MgZn2S2Se (I-4m2)

The starting structure is that of ZnS (F-43m), with 1/3 of the S replaced by Se and 1/3 of the Zn replaced by Mg in one ordered arrangement.

We optimised the atoms and lattice with plane-wave PBE in GPAW, keeping the symmetry. We then ran the hybrid HSE06@PBE (GPAW) on the result. For comparison we relaxed it with the machine-learned potential PET-OMat-S.

Computing times, on virtual CPUs of a shared server
Method | k-points | One run
PBE (GPAW) | 6×6×6 | 5.7 min on 2 CPUs
GLLB-SC (GPAW) | 6×6×6 | 4.6 min on 2 CPUs
HSE06@PBE (GPAW) | 3×3×3 | 2.2 min on 2 CPUs
PET-OMat-S | n/a | under 1 s on 1 CPU
One run is the wall time to compute the 6-atom cell from scratch, at fixed geometry with those k-points, plus any analysis of its bands, orbitals and charges, which differs between methods.

The formation energy's elemental references include the S8 molecule.

The crystal is tetragonal (I-4m2). Its primitive cell in JSON:
{"lattice_angstrom": [[0.0, -3.9781, 0.0], [-3.9781, 0.0, 0.0], [1.989, -1.989, -8.4254]], "species": ["Mg", "S", "S", "Zn", "Zn", "Se"], "fractional": [[0.0, 0.0, 0.0], [0.9144, 0.5856, 0.1711], [0.5856, 0.9144, 0.8289], [0.6635, 0.3365, 0.673], [0.3365, 0.6635, 0.327], [0.25, 0.25, 0.5]]}

Property | Method and value
Band gap (eV) | PBE gives 1.91, HSE06@PBE gives 2.94
Formation energy (eV/atom) | PBE gives −0.979, PET-OMat-S gives −0.973
Volume per atom (Å³) | PBE gives 22.22, PET-OMat-S gives 22.29
Bulk modulus (GPa) | PET-OMat-S gives 59
Harmonic-mean electron mass (m_e) | PBE gives 0.171
Harmonic-mean hole mass (m_e) | PBE gives 0.42

In PBE the gap is direct; the valence edge is mainly Se p and S p; the conduction edge is mainly Zn s and S s.

At 0 K, PBE in the program VASP finds no imaginary vibration at the zone centre.